Orthorhombic Eu2Cu3P4 from first principles

The starting structure is that of Ba2Cu3P4 (Ibam), with Ba replaced by Eu.

VASP relaxed the atoms and the lattice in PBE+U, with PBE PAW potentials (P, Cu, Eu), a 520 eV cutoff, Gaussian smearing of 0.1 eV, U = 6 eV on Eu f and 5×5×5 k-points along the computed cell's own vectors. The spins are collinear and spin–orbit coupling is left out, so no moment has an orbital part. An atom's moment is the part within a sphere round it, so the atoms' moments needn't add up to the cell's. In a test, a search of spin orders like the one below ended with antiparallel spins for three in four known antiferromagnets, and with parallel ones for seven in eight ferromagnets.

Computing times, on virtual CPUs of a shared server
Method | k-points | Work | Runs | Total CPU time
PBE+U (VASP) | 5×5×5 | 1 cell of 18 atoms, relaxed | 6 | 40 h
A total includes any relaxation, mostly from another method's geometry, and further runs for band edges, spin states, other properties or references, whose cells and meshes can differ.

The PBE+U formation energy is against the pure elements, each relaxed by the same method, and has no fitted corrections. In a test on known compounds, such values lay typically 0.05 eV per atom from measured enthalpies, and over 0.18 in one case of ten. It doesn't show whether the crystal is stable against other compounds.

Property | Method and value
Net spin moment of the 18-atom cell | PBE+U gives 27.76 μB
Formation energy | PBE+U gives −0.653 eV/atom
Volume | PBE+U gives 18.17 Å³ per atom

In PBE+U the state given has parallel spins, and no gap or one of under 0.1 eV. Its spins started with sizes of 7 μB on Eu. The crystal was first relaxed from a start with parallel spins, and two other patterns of signs were then tried at that geometry. The first state is the one given. The nearest other had antiparallel spins that cancel, and lay within 1 meV per atom of Eu of it, above or below. So small a difference leaves the true order open. The relaxation kept the symmetry of the atoms and their starting spins. Any distortions of under 0.02 Å were then averaged out.

The crystal is orthorhombic (Ibam). Its 18-atom cell in fractional coordinates:
a, b, c = 8.101, 8.101, 8.101 Å; α, β, γ = 109.2°, 86.35°, 137.29°
P 0.8792 0.3641 0.2433
P 0.1208 0.6359 0.7567
P 0.6208 0.8641 0.4849
P 0.3792 0.1359 0.5151
P 0.6437 0.6277 0.2714
P 0.3563 0.3723 0.7286
P 0.1437 0.8723 0.016
P 0.8563 0.1277 0.984
Cu 0.25 0.75 0.5
Cu 0.75 0.25 0.5
Cu 0.9803 0.25 0.7303
Cu 0.5197 0.25 0.2697
Cu 0.4803 0.75 0.7303
Cu 0.0197 0.75 0.2697
Eu 0.1138 0.214 0.3277
Eu 0.8862 0.786 0.6723
Eu 0.3862 0.714 0.1002
Eu 0.6138 0.286 0.8998

Spin moments in μB, in the same order of atoms:
PBE+U: −0.03 −0.03 −0.03 −0.03 −0.03 −0.03 −0.03 −0.03 −0.02 −0.02 −0.02 −0.02 −0.02 −0.02 6.70 6.70 6.70 6.70